HfCrNO (R3m)

HfCrNO was derived from HfTiNO (R3m; itself made from TiN by substitution) by replacing Ti by Cr.

We optimised the atoms and lattice with plane-wave PBEsol in VASP, keeping the symmetry. We then ran LAK (VASP) on the result.

Computing times, on virtual CPUs of a shared server
Method | k-points | One run
PBEsol (VASP) | 13×13×13 | 3 min on 4 CPUs
LAK (VASP) | 13×13×13 | 12 min on 4 CPUs
One run is the wall time to compute the 4-atom cell from scratch, at fixed geometry with those k-points, plus any analysis of its bands, orbitals and charges, which differs between methods.

A machine-learned potential finds that this structure, once disturbed, distorts and gains at least 151 meV per atom. The Fermi velocity is from interpolated bands, which at times puts it 10 to 20% too low. The density of states is a broadened average over interpolated bands, and can be 20% or more from the value at the Fermi level itself. Bulk HfCrNO was computed with parallel spins. At its relaxed geometry under PBEsol, one antiparallel start ends about 105 meV per magnetic atom higher, and no other order was tried.

data_HfCrNO
_symmetry_space_group_name_H-M 'R3m'
_symmetry_Int_Tables_number 160
_cell_length_a 3.108
_cell_length_b 3.108
_cell_length_c 14.629
_cell_angle_alpha 90
_cell_angle_beta 90
_cell_angle_gamma 120
loop_
_atom_site_label
_atom_site_fract_x
_atom_site_fract_y
_atom_site_fract_z
N1 0 0 0.2596
O1 0 0 0.7534
Cr1 0 0 0.98
Hf1 0 0 0.507

Property | PBEsol | LAK
Formation energy (eV/atom) | −1.643 | n/a
Spin moment per atom (μB) | 0.25 | 0.25
Volume per atom (Å³) | 10.20 | n/a
Density of states at E_F (states/eV per atom) | 0.42 | 0.35
Mean Fermi velocity (10⁵ m/s) | 2.5 | 3.0

It has no band gap in PBEsol, and the states at the Fermi level are mainly Cr d. The machine-learned potential MACE-MPA-0 has no result, as its cell changes shape by over a third as it relaxes.